Relaxed structures: CoSi2

A uniaxial stress strained CoSi2 along [001]. Positive strain is tensile. The atoms and the rest of the lattice relaxed, so that the only stress is the imposed one.

CoSi2 (Fm-3m), relaxed in RPBE (VASP):
{"group": "Fm-3m", "cell": {"a": 5.384}, "sites": [["Co", "4a", 0, 0, 0], ["Si", "8c", 0.25, 0.25, 0.25]]}

CoSi2 (Fm-3m), -1% uniaxial strain along [001], relaxed in PBEsol (our DFT code):
{"group": "I4/mmm", "cell": {"a": 3.77, "c": 5.259}, "sites": [["Co", "2a", 0, 0, 0], ["Si", "4d", 0, 0.5, 0.25]]}

CoSi2 (Fm-3m), -1% uniaxial strain along [001], relaxed in RPBE (VASP):
{"group": "I4/mmm", "cell": {"a": 3.822, "c": 5.33}, "sites": [["Co", "2a", 0, 0, 0], ["Si", "4d", 0, 0.5, 0.25]]}

CoSi2 (Fm-3m), -1% uniaxial strain along [001], relaxed in r2SCAN (our DFT code):
{"group": "I4/mmm", "cell": {"a": 3.773, "c": 5.262}, "sites": [["Co", "2a", 0, 0, 0], ["Si", "4d", 0, 0.5, 0.25]]}

CoSi2 (Fm-3m), -1% uniaxial strain along [001], relaxed in optB88-vdW (CP2K):
{"group": "I4/mmm", "cell": {"a": 3.815, "c": 5.321}, "sites": [["Co", "2a", 0, 0, 0], ["Si", "4d", 0, 0.5, 0.25]]}

CoSi2 (Fm-3m), -2% uniaxial strain along [001], relaxed in PBEsol (our DFT code):
{"group": "I4/mmm", "cell": {"a": 3.785, "c": 5.206}, "sites": [["Co", "2a", 0, 0, 0], ["Si", "4d", 0, 0.5, 0.25]]}

CoSi2 (Fm-3m), -2% uniaxial strain along [001], relaxed in RPBE (VASP):
{"group": "I4/mmm", "cell": {"a": 3.837, "c": 5.276}, "sites": [["Co", "2a", 0, 0, 0], ["Si", "4d", 0, 0.5, 0.25]]}

CoSi2 (Fm-3m), -2% uniaxial strain along [001], relaxed in r2SCAN (our DFT code):
{"group": "I4/mmm", "cell": {"a": 3.787, "c": 5.208}, "sites": [["Co", "2a", 0, 0, 0], ["Si", "4d", 0, 0.5, 0.25]]}

CoSi2 (Fm-3m), -2% uniaxial strain along [001], relaxed in optB88-vdW (CP2K):
{"group": "I4/mmm", "cell": {"a": 3.83, "c": 5.267}, "sites": [["Co", "2a", 0, 0, 0], ["Si", "4d", 0, 0.5, 0.25]]}

CoSi2 (Fm-3m), -3% uniaxial strain along [001], relaxed in PBEsol (our DFT code):
{"group": "I4/mmm", "cell": {"a": 3.799, "c": 5.153}, "sites": [["Co", "2a", 0, 0, 0], ["Si", "4d", 0, 0.5, 0.25]]}

CoSi2 (Fm-3m), -3% uniaxial strain along [001], relaxed in RPBE (VASP):
{"group": "I4/mmm", "cell": {"a": 3.851, "c": 5.222}, "sites": [["Co", "2a", 0, 0, 0], ["Si", "4d", 0, 0.5, 0.25]]}

CoSi2 (Fm-3m), -3% uniaxial strain along [001], relaxed in r2SCAN (our DFT code):
{"group": "I4/mmm", "cell": {"a": 3.802, "c": 5.155}, "sites": [["Co", "2a", 0, 0, 0], ["Si", "4d", 0, 0.5, 0.25]]}

CoSi2 (Fm-3m), -3% uniaxial strain along [001], relaxed in optB88-vdW (CP2K):
{"group": "I4/mmm", "cell": {"a": 3.845, "c": 5.214}, "sites": [["Co", "2a", 0, 0, 0], ["Si", "4d", 0, 0.5, 0.25]]}

CoSi2 (Fm-3m), -3% uniaxial strain along [001], other dimensions held, relaxed in PBEsol (our DFT code):
{"group": "I4/mmm", "cell": {"a": 3.756, "c": 5.153}, "sites": [["Co", "2a", 0, 0, 0], ["Si", "4d", 0, 0.5, 0.25]]}

CoSi2 (Fm-3m), -3% uniaxial strain along [001], other dimensions held, relaxed in RPBE (VASP):
{"group": "I4/mmm", "cell": {"a": 3.807, "c": 5.222}, "sites": [["Co", "2a", 0, 0, 0], ["Si", "4d", 0, 0.5, 0.25]]}

CoSi2 (Fm-3m), -3% uniaxial strain along [001], other dimensions held, relaxed in r2SCAN (our DFT code):
{"group": "I4/mmm", "cell": {"a": 3.758, "c": 5.155}, "sites": [["Co", "2a", 0, 0, 0], ["Si", "4d", 0, 0.5, 0.25]]}

CoSi2 (Fm-3m), -3% uniaxial strain along [001], other dimensions held, relaxed in optB88-vdW (CP2K):
{"group": "I4/mmm", "cell": {"a": 3.801, "c": 5.214}, "sites": [["Co", "2a", 0, 0, 0], ["Si", "4d", 0, 0.5, 0.25]]}
